Relaxed structures: In5AlAs6

In In5AlAs6, one In atom in 10 (site 5 of 5) was replaced by Si or Sn. All runs used one cell of 24 atoms, in which the atoms and the lattice relaxed.

In5AlAs6 (Pm), relaxed in r2SCAN+SOC:
{"group": "Pm", "cell": {"a": 7.39, "b": 4.265, "c": 10.443, "beta": 90.02}, "sites": [["Al", "1a", 0.667, 0, 0.917], ["As", "1a", 0.3349, 0, 0.3292], ["As", "1a", 0.6656, 0, 0.6809], ["As", "1a", 0.985, 0, 0.9968], ["As", "1b", 0.1679, 0.5, 0.6657], ["As", "1b", 0.515, 0.5, 0.9895], ["As", "1b", 0.831, 0.5, 0.3382], ["In", "1a", 0.3367, 0, 0.5822], ["In", "1a", 0.9968, 0, 0.2502], ["In", "1b", 0.1672, 0.5, 0.9173], ["In", "1b", 0.5027, 0.5, 0.2428], ["In", "1b", 0.8301, 0.5, 0.5903]]}

Si substituting for In (site 5 of 5) in In5AlAs6 (Pm), 1 in 10, relaxed in r2SCAN:
24
Lattice="7.3678 -4.2542 0.011 -7.3678 -4.2542 -0.011 -0.0156 -4.2542 -10.3712" pbc="T T T"
As 3.559 -10.636 -10.266
As -7.282 -8.499 -10.33
As 0.086 -8.518 -10.319
Al -4.927 -8.506 -9.589
Al 2.44 -8.511 -9.578
In -1.263 -10.636 -9.472
In -1.25 -6.381 -9.525
As -4.889 -8.528 -7.124
As 2.479 -8.489 -7.113
As -1.249 -6.381 -6.906
As 6.115 -6.381 -6.792
In 1.247 -6.381 -6.156
In -6.07 -6.381 -6.144
In -2.511 -8.474 -5.995
In -2.511 -4.289 -5.995
As -5.968 -6.381 -3.453
As 1.238 -6.381 -3.537
As -2.559 -8.361 -3.323
As -2.559 -4.402 -3.323
In 0.026 -8.493 -2.578
In 0.026 -4.27 -2.578
Si -3.721 -6.381 -2.531
In 3.64 -6.381 -2.517
As 3.581 -2.127 -0.088

Si substituting for In (site 5 of 5) in In5AlAs6 (Pm), 1 in 10, relaxed in PBEsol:
24
Lattice="7.3413 -4.2414 0.0106 -7.3413 -4.2414 -0.0106 -0.0149 -4.2414 -10.3384" pbc="T T T"
As -7.262 -8.471 -10.294
As 0.079 -8.494 -10.284
As 3.55 -10.604 -10.231
Al -4.907 -8.484 -9.563
Al 2.434 -8.481 -9.552
In -1.246 -6.362 -9.495
In -1.263 -10.604 -9.439
As -4.87 -8.502 -7.099
As 2.472 -8.463 -7.089
As -1.245 -6.362 -6.885
As 6.093 -6.362 -6.769
In -6.046 -6.362 -6.127
In 1.244 -6.362 -6.139
In -2.501 -8.448 -5.973
In -2.501 -4.276 -5.973
As 1.233 -6.362 -3.529
As -5.951 -6.362 -3.445
As -2.545 -8.341 -3.313
As -2.545 -4.383 -3.313
In 0.028 -8.466 -2.567
In 0.028 -4.258 -2.567
Si -3.706 -6.362 -2.526
In 3.624 -6.362 -2.506
As 3.571 -2.121 -0.09

Si substituting for In (site 5 of 5) in In5AlAs6 (Pm), 1 in 10, relaxed in r2SCAN+SOC:
24
Lattice="7.3659 -4.2532 0.0111 -7.3659 -4.2532 -0.0111 -0.0156 -4.2532 -10.3688" pbc="T T T"
As 3.559 -10.633 -10.264
As -7.28 -8.497 -10.328
As 0.086 -8.516 -10.317
Al -4.926 -8.504 -9.587
Al 2.44 -8.508 -9.576
In -1.263 -10.633 -9.471
In -1.25 -6.38 -9.523
As -4.888 -8.526 -7.121
As 2.478 -8.487 -7.11
As -1.249 -6.38 -6.905
As 6.114 -6.38 -6.791
In 1.246 -6.38 -6.154
In -6.069 -6.38 -6.143
In -2.51 -8.472 -5.994
In -2.51 -4.287 -5.994
As -5.967 -6.38 -3.453
As 1.238 -6.38 -3.535
As -2.558 -8.36 -3.322
As -2.558 -4.4 -3.322
In 0.026 -8.491 -2.577
In 0.026 -4.269 -2.577
Si -3.72 -6.38 -2.531
In 3.639 -6.38 -2.516
As 3.58 -2.127 -0.088

Sn substituting for In (site 5 of 5) in In5AlAs6 (Pm), 1 in 10, relaxed in r2SCAN:
24
Lattice="7.4346 -4.285 0.0038 -7.4346 -4.285 -0.0038 -0.0054 -4.285 -10.488" pbc="T T T"
As 3.602 -10.712 -10.363
As -7.324 -8.573 -10.444
As 0.11 -8.567 -10.44
As 3.606 -6.427 -10.366
In -1.23 -10.712 -9.614
Al -4.972 -8.558 -9.627
Al 2.462 -8.582 -9.623
In -1.247 -6.427 -9.621
As -4.948 -8.577 -7.156
As 2.487 -8.563 -7.152
As -1.25 -6.427 -6.982
As 6.181 -6.427 -6.969
In -6.169 -6.427 -6.227
In 1.257 -6.427 -6.204
In -2.511 -8.565 -6.123
In -2.511 -4.289 -6.123
As -6.208 -6.427 -3.566
As 1.257 -6.427 -3.56
As -2.482 -4.269 -3.451
As 4.953 -4.301 -3.447
In 0.037 -8.549 -2.595
Sn -3.755 -6.427 -2.561
In 0.037 -4.306 -2.595
In 3.667 -6.427 -2.519

Sn substituting for In (site 5 of 5) in In5AlAs6 (Pm), 1 in 10, relaxed in PBEsol:
24
Lattice="7.4087 -4.2726 0.0062 -7.4087 -4.2726 -0.0062 -0.0088 -4.2726 -10.4483" pbc="T T T"
As -7.309 -8.548 -10.405
As 0.1 -8.543 -10.398
As 3.59 -10.682 -10.321
As 3.593 -6.409 -10.328
In -1.23 -10.682 -9.576
Al 2.452 -8.557 -9.593
Al -4.957 -8.533 -9.599
In -1.247 -6.409 -9.585
As -4.931 -8.554 -7.13
As 2.478 -8.537 -7.123
As -1.248 -6.409 -6.957
As 6.157 -6.409 -6.936
In -6.146 -6.409 -6.209
In 1.251 -6.409 -6.182
In -2.504 -8.539 -6.099
In -2.504 -4.279 -6.099
As -6.191 -6.409 -3.555
As 1.251 -6.409 -3.548
As -2.473 -4.254 -3.438
As 4.936 -4.291 -3.432
In 0.037 -8.522 -2.582
Sn -3.743 -6.409 -2.556
In 0.037 -4.296 -2.582
In 3.651 -6.409 -2.506

Sn substituting for In (site 5 of 5) in In5AlAs6 (Pm), 1 in 10, relaxed in r2SCAN+SOC:
24
Lattice="7.4327 -4.2839 0.0039 -7.4327 -4.2839 -0.0039 -0.0056 -4.2839 -10.4852" pbc="T T T"
As 3.601 -10.71 -10.361
As -7.323 -8.571 -10.442
As 0.11 -8.565 -10.438
As 3.605 -6.426 -10.363
In -1.23 -10.71 -9.611
Al -4.971 -8.556 -9.624
Al 2.462 -8.58 -9.621
In -1.247 -6.426 -9.619
As -4.947 -8.575 -7.153
As 2.486 -8.561 -7.149
As -1.25 -6.426 -6.981
As 6.18 -6.426 -6.967
In -6.168 -6.426 -6.225
In 1.257 -6.426 -6.202
In -2.51 -8.563 -6.122
In -2.51 -4.288 -6.122
As -6.207 -6.426 -3.564
As 1.256 -6.426 -3.558
As -2.481 -4.268 -3.45
As 4.951 -4.3 -3.446
In 0.037 -8.547 -2.594
Sn -3.754 -6.426 -2.561
In 0.037 -4.305 -2.594
In 3.667 -6.426 -2.519
